Relaxed structures: ZrAl3

In ZrAl3, every Al atom was replaced by Zn, Ga or Cd. Each began in the structure of ZrAl3, and the atoms and the lattice relaxed within its symmetry.

ZrZn3 (I4/mmm), relaxed in r2SCAN (VASP):
{"group": "I4/mmm", "cell": {"a": 4.165, "c": 15.007}, "sites": [["Zn", "4c", 0, 0.5, 0], ["Zn", "4d", 0, 0.5, 0.25], ["Zn", "4e", 0, 0, 0.3649], ["Zr", "4e", 0, 0, 0.1264]]}

ZrGa3 (I4/mmm), relaxed in r2SCAN (VASP):
{"group": "I4/mmm", "cell": {"a": 3.953, "c": 17.442}, "sites": [["Ga", "4c", 0, 0.5, 0], ["Ga", "4d", 0, 0.5, 0.25], ["Ga", "4e", 0, 0, 0.3767], ["Zr", "4e", 0, 0, 0.1185]]}

ZrCd3 (I4/mmm), relaxed in PBEsol (VASP):
{"group": "I4/mmm", "cell": {"a": 4.457, "c": 16.448}, "sites": [["Cd", "4c", 0, 0.5, 0], ["Cd", "4d", 0, 0.5, 0.25], ["Cd", "4e", 0, 0, 0.3697], ["Zr", "4e", 0, 0, 0.1253]]}

ZrCd3 (I4/mmm), held on the lattice of ZrAl3, relaxed in r2SCAN (VASP):
{"group": "I4/mmm", "cell": {"a": 3.998, "c": 17.217}, "sites": [["Cd", "4c", 0, 0.5, 0], ["Cd", "4d", 0, 0.5, 0.25], ["Cd", "4e", 0, 0, 0.3708], ["Zr", "4e", 0, 0, 0.1247]]}

ZrCd3 (I4/mmm), held on the lattice of ZrAl3, relaxed in PBEsol (VASP):
{"group": "I4/mmm", "cell": {"a": 3.987, "c": 17.185}, "sites": [["Cd", "4c", 0, 0.5, 0], ["Cd", "4d", 0, 0.5, 0.25], ["Cd", "4e", 0, 0, 0.3708], ["Zr", "4e", 0, 0, 0.1247]]}
